Relaxed structures: WRu3O8

The amount of F in WRu3O8 was varied, by putting it in place of one O atom (next to 3 Ru) in cells of 24 and 12 atoms. In each cell the atoms and the lattice relaxed.

WRu3O8 (R-3), relaxed in LDA (SIESTA):
{"group": "R-3", "cell": {"a": 6.79, "c": 8.457}, "sites": [["O", "6c", 0, 0, 0.3502], ["O", "18f", 0.0333, 0.7708, 0.1173], ["Ru", "9e", 0, 0.5, 0], ["W", "3a", 0, 0, 0]]}

F substituting for O (next to 3 Ru) in WRu3O8 (R-3), 6.25% F, relaxed in PBEsol (VASP):
{"group": "R3", "cell": {"a": 6.873, "c": 17.008}, "sites": [["F", "3a", 0, 0, 0.3234], ["O", "3a", 0, 0, 0.1757], ["O", "3a", 0, 0, 0.676], ["O", "3a", 0, 0, 0.8271], ["O", "9b", 0.0331, 0.7661, 0.943], ["O", "9b", 0.0378, 0.7766, 0.4399], ["O", "9b", 0.1036, 0.4056, 0.2243], ["O", "9b", 0.1125, 0.4066, 0.726], ["Ru", "9b", 0.1659, 0.8308, 0.834], ["Ru", "9b", 0.169, 0.3486, 0.3336], ["W", "3a", 0, 0, 0.499], ["W", "3a", 0, 0, 0.9962]]}

F substituting for O (next to 3 Ru) in WRu3O8 (R-3), 6.25% F, relaxed in LDA (SIESTA):
{"group": "R3", "cell": {"a": 6.825, "c": 16.872}, "sites": [["F", "3a", 0, 0, 0.3228], ["O", "3a", 0, 0, 0.1759], ["O", "3a", 0, 0, 0.6766], ["O", "3a", 0, 0, 0.8265], ["O", "9b", 0.0323, 0.7658, 0.9429], ["O", "9b", 0.0359, 0.7749, 0.4399], ["O", "9b", 0.1029, 0.4062, 0.2245], ["O", "9b", 0.1108, 0.4066, 0.726], ["Ru", "9b", 0.1658, 0.831, 0.834], ["Ru", "9b", 0.1688, 0.3474, 0.3336], ["W", "3a", 0, 0, 0.499], ["W", "3a", 0, 0, 0.9968]]}

F substituting for O (next to 3 Ru) in WRu3O8 (R-3), 12.5% F, relaxed in PBEsol (VASP):
{"group": "R3", "cell": {"a": 6.912, "c": 8.504}, "sites": [["F", "3a", 0, 0, 0.6476], ["O", "3a", 0, 0, 0.3526], ["O", "9b", 0.0363, 0.7763, 0.1169], ["O", "9b", 0.1063, 0.4038, 0.5494], ["Ru", "9b", 0.0161, 0.5097, 0.0016], ["W", "3a", 0, 0, 0.9962]]}

F substituting for O (next to 3 Ru) in WRu3O8 (R-3), 12.5% F, relaxed in LDA (SIESTA):
{"group": "R3", "cell": {"a": 6.863, "c": 8.426}, "sites": [["F", "3a", 0, 0, 0.6466], ["O", "3a", 0, 0, 0.3535], ["O", "9b", 0.0344, 0.7748, 0.1171], ["O", "9b", 0.1047, 0.4038, 0.5493], ["Ru", "9b", 0.0147, 0.509, 0.0014], ["W", "3a", 0, 0, 0.9963]]}
